Y3Rh2Sn (P4/mmm)

The starting structure is a calculated one from the Alexandria database (agm005775685).

Method
Structure relaxed by r2SCAN in our DFT code. Also run on that structure: the hybrid HSE06 (our DFT code). Relaxed separately: PBEsol (our DFT code) and the machine-learned potential PET-OMAD-S.

Computing times, on virtual CPUs of a shared AMD EPYC server
Method | k-points | One run
r2SCAN (our DFT code) | 12×12×4 | 58 s on 1 CPU
r2SCAN (VASP) | 12×12×4 | not given
PBEsol (our DFT code) | 12×12×4 | 36 s on 1 CPU
mBEEF (VASP) | 12×12×4 | not given
r2SCAN (our DFT code, second run) | 12×12×4 | 40 s on 1 CPU
HSE06 (our DFT code) | 11×11×4 | 56 s on 8 CPUs
HISS (our DFT code) | 11×11×4 | 56 s on 8 CPUs
PET-OMAD-S | n/a | under 1 s on 1 CPU
One run is the wall time to compute the 6-atom cell from scratch, at fixed geometry with those k-points, plus any analysis of its bands, orbitals and charges, which differs between methods.

HSE06 tends to make a metal's bands too wide and its moments too large, so a GGA is often nearer to measurement. The density of states is a broadened average over interpolated bands, and can be 20% or more from the value at the Fermi level itself.

Structure
The crystal is tetragonal (P4/mmm). Its primitive cell in extended XYZ format, in Å:
6
Lattice="3.4238 0 0 0 3.4238 0 0 0 11.3587" pbc="T T T"
Y 0 0 0
Y 0 0 3.427
Y 0 0 7.932
Rh 1.712 1.712 1.754
Rh 1.712 1.712 9.605
Sn 1.712 1.712 5.679

Stability
At 0 K, PBEsol finds no imaginary vibration at the zone centre.

Properties
Property | Method and value
Formation energy (eV/atom) | r2SCAN gives −0.834, PBEsol gives −0.780, PET-OMAD-S gives −0.790
Volume per atom (Å³) | r2SCAN gives 22.19, PBEsol gives 21.48, PET-OMAD-S gives 21.44
Bulk modulus (GPa) | PBEsol gives 91, PET-OMAD-S gives 86
Density of states at E_F (states/eV per atom) | r2SCAN gives 0.46, HSE06 gives 0.31, PBEsol gives 0.51
Highest phonon at Γ (cm⁻¹) | PBEsol gives 195, PET-OMAD-S gives 190

It has no band gap in r2SCAN, and the states at the Fermi level are mainly Y d and Rh d. It has none in HSE06 or HISS either.